Relaxed structures: AcScO3

One point defect at a time was put into AcScO3: O vacancy; Ac vacancy. The perfect cell has 40 atoms. Its lattice was held, and the atoms relaxed.

AcScO3 (R-3c), relaxed in r2SCAN:
{"group": "R-3c", "cell": {"a": 5.843, "c": 14.061}, "sites": [["Ac", "6a", 0, 0, 0.25], ["O", "18e", 0, 0.4288, 0.25], ["Sc", "6b", 0, 0, 0]]}

AcScO3 (R-3c), relaxed in PBEsol:
{"group": "R-3c", "cell": {"a": 5.809, "c": 13.938}, "sites": [["Ac", "6a", 0, 0, 0.25], ["O", "18e", 0, 0.4273, 0.25], ["Sc", "6b", 0, 0, 0]]}

AcScO3 (R-3c), relaxed in r2SCAN+D3(BJ)-ATM:
{"group": "R-3c", "cell": {"a": 5.831, "c": 14.024}, "sites": [["Ac", "6a", 0, 0, 0.25], ["O", "18e", 0, 0.4291, 0.25], ["Sc", "6b", 0, 0, 0]]}

A neutral O vacancy in AcScO3 (R-3c), 40-atom cell, relaxed in r2SCAN:
39
Lattice="-5.8431 -3.3735 4.687 5.8431 -3.3735 4.687 0 6.747 4.687" pbc="T T T"
Sc 0.004 3.367 2.344
O -1.178 -2.284 3.352
Ac 0.05 -0.041 3.449
O 2.608 0.099 3.37
O -1.175 2.127 3.57
Sc -5.839 -3.367 4.687
Sc -2.913 1.689 4.69
O -1.743 -4.001 5.643
O 1.2 1.1 5.725
O -2.596 3.474 5.714
Ac -0.033 3.346 5.785
O 4.153 -3.796 5.858
O -5.377 -1.687 5.859
Ac -2.882 -1.687 5.859
O 0.174 -1.687 5.859
Ac 2.855 -1.687 5.859
O 4.153 0.422 5.86
O 1.192 5.524 5.919
O -1.743 0.627 6.074
Sc 0.005 0.002 7.037
Sc -2.914 5.061 7.026
O 1.758 -0.613 8.015
O -1.175 -5.5 8.148
O -4.136 -0.454 8.188
Ac -2.897 1.687 8.202
Ac 2.891 1.687 8.202
O 5.413 1.687 8.202
O -4.136 3.827 8.217
O 2.608 -3.472 8.348
Ac 0.05 -3.332 8.268
O -1.178 -1.09 8.365
O 1.758 3.987 8.389
Sc -2.914 -1.687 9.378
Sc 0.005 3.372 9.367
O 1.192 -2.151 10.486
Ac -0.033 0.027 10.62
O -2.596 -0.1 10.691
O 1.2 2.274 10.679
Sc -2.913 1.684 11.715

A neutral O vacancy in AcScO3 (R-3c), 40-atom cell, relaxed in PBEsol:
39
Lattice="-5.8094 -3.354 4.6459 5.8094 -3.354 4.6459 0 6.7081 4.6459" pbc="T T T"
Sc 0.003 3.346 2.324
O -1.159 -2.275 3.304
O 2.59 0.108 3.324
Ac 0.055 -0.047 3.413
O -1.159 2.102 3.542
Sc -2.895 1.68 4.649
O -1.742 -3.983 5.575
O -2.576 3.464 5.647
O 1.185 1.093 5.665
Ac -0.039 3.323 5.727
O 4.126 -3.76 5.812
O -5.331 -1.677 5.807
Ac -2.859 -1.677 5.807
O 0.158 -1.677 5.807
Ac 2.831 -1.677 5.807
O 4.126 0.406 5.803
O 1.176 5.482 5.869
O -1.742 0.629 6.04
Sc 0.004 0.005 6.978
Sc -2.896 5.032 6.964
O 1.758 -0.611 7.93
O -1.159 -5.456 8.073
O -4.106 -0.444 8.117
Ac -2.883 1.677 8.13
Ac 2.868 1.677 8.13
O 5.369 1.677 8.13
O -4.106 3.798 8.144
Ac 0.055 -3.307 8.202
O 2.59 -3.462 8.291
O -1.159 -1.079 8.311
O 1.758 3.965 8.33
Sc 0.003 -6.7 9.291
Sc -2.896 -1.678 9.297
Sc 0.004 3.349 9.283
O 1.176 -2.128 10.391
Ac -0.039 0.031 10.534
O -2.576 -0.11 10.614
O 1.185 2.261 10.595
Sc -2.895 1.674 11.612

A neutral O vacancy in AcScO3 (R-3c), 40-atom cell, relaxed in r2SCAN+D3(BJ)-ATM:
39
Lattice="-5.8313 -3.3667 4.6747 5.8313 -3.3667 4.6747 0 6.7334 4.6747" pbc="T T T"
Sc 0.003 3.36 2.338
O -1.177 -2.279 3.345
Ac 0.048 -0.041 3.444
O 2.602 0.095 3.366
O -1.175 2.123 3.559
Sc -5.828 -3.36 4.675
Sc -2.907 1.686 4.678
O -1.736 -3.991 5.632
O 1.199 1.1 5.714
O -2.59 3.463 5.704
O 4.145 -3.791 5.841
O -5.369 -1.683 5.843
Ac -2.877 -1.683 5.843
O 0.179 -1.683 5.843
Ac 2.851 -1.683 5.843
O 4.145 0.425 5.846
Ac -0.032 3.341 5.773
O 1.191 5.515 5.902
O -1.736 0.625 6.055
Sc 0.005 0.004 7.021
Sc -2.908 5.05 7.007
O 1.751 -0.608 8
O -1.175 -5.49 8.128
Ac 0.048 -3.326 8.243
O -4.128 -0.456 8.164
Ac -2.893 1.683 8.181
Ac 2.884 1.683 8.181
O 5.404 1.683 8.181
O -4.128 3.823 8.197
O 2.602 -3.462 8.321
O -1.177 -1.087 8.342
O 1.751 3.975 8.362
Sc 0.005 3.362 9.341
Sc -2.908 -1.684 9.354
O 1.191 -2.148 10.459
Ac -0.032 0.026 10.589
O 1.199 2.266 10.647
O -2.59 -0.096 10.658
Sc -2.907 1.681 11.684

A neutral Ac vacancy in AcScO3 (R-3c), 40-atom cell, spin-polarized, relaxed in r2SCAN:
{"group": "R32", "cell": {"a": 11.686, "c": 14.061}, "sites": [["Ac", "3b", 0, 0, 0.5], ["Ac", "9d", 0, 0.5042, 0], ["Ac", "9e", 0, 0.499, 0.5], ["O", "9d", 0, 0.2859, 0], ["O", "9d", 0, 0.7585, 0], ["O", "9e", 0, 0.2145, 0.5], ["O", "9e", 0, 0.7157, 0.5], ["O", "18f", 0.0508, 0.8875, 0.6619], ["O", "18f", 0.0536, 0.1788, 0.1802], ["Sc", "6c", 0, 0, 0.2463], ["Sc", "18f", 0.0051, 0.5005, 0.75]]}

A neutral Ac vacancy in AcScO3 (R-3c), 40-atom cell, spin-polarized, relaxed in PBEsol:
{"group": "R32", "cell": {"a": 11.619, "c": 13.938}, "sites": [["Ac", "3b", 0, 0, 0.5], ["Ac", "9d", 0, 0.5057, 0], ["Ac", "9e", 0, 0.4992, 0.5], ["O", "9d", 0, 0.2871, 0], ["O", "9d", 0, 0.7579, 0], ["O", "9e", 0, 0.2136, 0.5], ["O", "9e", 0, 0.7155, 0.5], ["O", "18f", 0.0499, 0.8875, 0.6615], ["O", "18f", 0.0528, 0.1794, 0.1809], ["Sc", "6c", 0, 0, 0.2463], ["Sc", "18f", 0.005, 0.5008, 0.7498]]}

A neutral Ac vacancy in AcScO3 (R-3c), 40-atom cell, spin-polarized, relaxed in r2SCAN+D3(BJ)-ATM:
{"group": "R32", "cell": {"a": 11.663, "c": 14.024}, "sites": [["Ac", "3b", 0, 0, 0.5], ["Ac", "9d", 0, 0.5041, 0], ["Ac", "9e", 0, 0.4992, 0.5], ["O", "9d", 0, 0.286, 0], ["O", "9d", 0, 0.759, 0], ["O", "9e", 0, 0.2145, 0.5], ["O", "9e", 0, 0.716, 0.5], ["O", "18f", 0.0509, 0.8876, 0.662], ["O", "18f", 0.0536, 0.1788, 0.1802], ["Sc", "6c", 0, 0, 0.2461], ["Sc", "18f", 0.0051, 0.5005, 0.75]]}
